Relaxed structures: Ba3ScHf2O9

One point defect at a time was put into Ba3ScHf2O9: Ba vacancy (site 1 of 2); Hf vacancy. The perfect cell has 30 atoms. Its lattice was held, and the atoms relaxed.

Ba3ScHf2O9 (P-3m1), relaxed in r2SCAN:
{"group": "P-3m1", "cell": {"a": 5.911, "c": 7.247}, "sites": [["Ba", "1a", 0, 0, 0], ["Ba", "2d", "1/3", "2/3", 0.6624], ["Hf", "2d", "1/3", "2/3", 0.1685], ["O", "3e", 0, 0.5, 0], ["O", "6i", 0.1679, 0.3357, 0.3315], ["Sc", "1b", 0, 0, 0.5]]}

Ba3ScHf2O9 (P-3m1), relaxed in r2SCAN+D3(BJ)-ATM+SOC:
{"group": "P-3m1", "cell": {"a": 5.897, "c": 7.23}, "sites": [["Ba", "1a", 0, 0, 0], ["Ba", "2d", "1/3", "2/3", 0.6625], ["Hf", "2d", "1/3", "2/3", 0.1685], ["O", "3e", 0, 0.5, 0], ["O", "6i", 0.1678, 0.3356, 0.3315], ["Sc", "1b", 0, 0, 0.5]]}

A neutral Ba vacancy (site 1 of 2) in Ba3ScHf2O9 (P-3m1), 30-atom cell, relaxed in r2SCAN:
{"group": "P-3m1", "cell": {"a": 5.911, "c": 14.495}, "sites": [["Ba", "1b", 0, 0, 0.5], ["Ba", "2d", "1/3", "2/3", 0.1627], ["Ba", "2d", "1/3", "2/3", 0.6686], ["Hf", "2d", "1/3", "2/3", 0.4147], ["Hf", "2d", "1/3", "2/3", 0.9191], ["O", "3e", 0, 0.5, 0], ["O", "3f", 0, 0.5, 0.5], ["O", "6i", 0.1671, 0.3343, 0.3346], ["O", "6i", 0.1736, 0.3472, 0.829], ["Sc", "2c", 0, 0, 0.2456]]}

A neutral Ba vacancy (site 1 of 2) in Ba3ScHf2O9 (P-3m1), 30-atom cell, relaxed in PBEsol:
{"group": "P-3m1", "cell": {"a": 5.878, "c": 14.413}, "sites": [["Ba", "1b", 0, 0, 0.5], ["Ba", "2d", "1/3", "2/3", 0.1626], ["Ba", "2d", "1/3", "2/3", 0.669], ["Hf", "2d", "1/3", "2/3", 0.4146], ["Hf", "2d", "1/3", "2/3", 0.9189], ["O", "3e", 0, 0.5, 0], ["O", "3f", 0, 0.5, 0.5], ["O", "6i", 0.1666, 0.3332, 0.3347], ["O", "6i", 0.1738, 0.3476, 0.8282], ["Sc", "2c", 0, 0, 0.2458]]}

A neutral Ba vacancy (site 1 of 2) in Ba3ScHf2O9 (P-3m1), 30-atom cell, relaxed in r2SCAN+D3(BJ)-ATM+SOC:
{"group": "P-3m1", "cell": {"a": 5.897, "c": 14.461}, "sites": [["Ba", "1b", 0, 0, 0.5], ["Ba", "2d", "1/3", "2/3", 0.1628], ["Ba", "2d", "1/3", "2/3", 0.6686], ["Hf", "2d", "1/3", "2/3", 0.4148], ["Hf", "2d", "1/3", "2/3", 0.9192], ["O", "3e", 0, 0.5, 0], ["O", "3f", 0, 0.5, 0.5], ["O", "6i", 0.1671, 0.3342, 0.3346], ["O", "6i", 0.1736, 0.3472, 0.829], ["Sc", "2c", 0, 0, 0.2456]]}

A neutral Hf vacancy in Ba3ScHf2O9 (P-3m1), 30-atom cell, relaxed in r2SCAN:
29
Lattice="5.9115 0 0 -2.9557 5.1195 0 0 0 14.4949" pbc="T T T"
Hf 2.956 1.706 1.192
O 1.49 0.86 2.331
O 4.422 0.86 2.331
O 2.956 3.399 2.331
Ba 0 3.413 2.671
Sc 0 0 3.446
O 0 1.573 4.79
O -1.594 4.333 4.79
O 1.594 4.333 4.79
Ba 2.956 1.706 5.018
Ba 0 0 7.056
O 2.956 0.094 7.324
O 1.56 2.513 7.324
O 4.352 2.513 7.324
Hf 2.956 1.706 8.579
Ba 0 3.413 9.481
O 1.486 0.858 9.731
O 4.425 0.858 9.731
O 2.956 3.404 9.731
Sc 0 0 10.898
O 0 1.71 12.11
Ba 2.956 1.706 12.071
O -1.474 4.264 12.11
O 1.474 4.264 12.11
Hf 0 3.413 13.271
Ba 0 0 14.463
O 2.956 0.009 14.461
O 1.486 2.555 14.461
O 4.426 2.555 14.461

A neutral Hf vacancy in Ba3ScHf2O9 (P-3m1), 30-atom cell, relaxed in PBEsol:
29
Lattice="5.8776 0 0 -2.9388 5.0902 0 0 0 14.4133" pbc="T T T"
Hf 2.939 1.697 1.195
O 1.477 0.853 2.341
O 4.4 0.853 2.341
O 2.939 3.384 2.341
Ba 0 3.393 2.703
Sc 0 0 3.47
O 0 1.59 4.776
O -1.562 4.295 4.776
O 1.562 4.295 4.776
Ba 2.939 1.697 4.993
Ba 0 0 6.994
O 2.939 0.079 7.259
O 1.538 2.506 7.259
O 4.34 2.506 7.259
Hf 2.939 1.697 8.501
Ba 0 3.393 9.387
O 1.477 0.853 9.661
O 4.4 0.853 9.661
O 2.939 3.384 9.661
Sc 0 0 10.831
O 0 1.694 12.04
Ba 2.939 1.697 11.993
O -1.472 4.243 12.04
O 1.472 4.243 12.04
Hf 0 3.393 13.194
Ba 0 0 14.394
O 2.939 0.012 14.384
O 1.48 2.539 14.384
O 4.398 2.539 14.384

A neutral Hf vacancy in Ba3ScHf2O9 (P-3m1), 30-atom cell, relaxed in r2SCAN+D3(BJ)-ATM+SOC:
29
Lattice="5.8974 0 0 -2.9487 5.1073 0 0 0 14.4605" pbc="T T T"
Hf 2.949 1.702 1.192
O 1.486 0.858 2.334
O 4.411 0.858 2.334
O 2.949 3.391 2.334
Ba 0 3.405 2.666
Sc 0 0 3.454
O 0 1.581 4.784
O -1.58 4.317 4.784
O 1.58 4.317 4.784
Ba 2.949 1.702 4.998
Ba 0 0 7.043
O 2.949 0.087 7.302
O 1.55 2.51 7.302
O 4.347 2.51 7.302
Hf 2.949 1.702 8.545
Ba 0 3.405 9.459
O 1.484 0.857 9.699
O 4.414 0.857 9.699
O 2.949 3.394 9.699
Sc 0 0 10.871
Ba 2.949 1.702 12.039
O 0 1.706 12.079
O -1.471 4.254 12.079
O 1.471 4.254 12.079
Hf 0 3.405 13.239
Ba 0 0 14.432
O 2.949 0.009 14.43
O 1.482 2.549 14.43
O 4.416 2.549 14.43
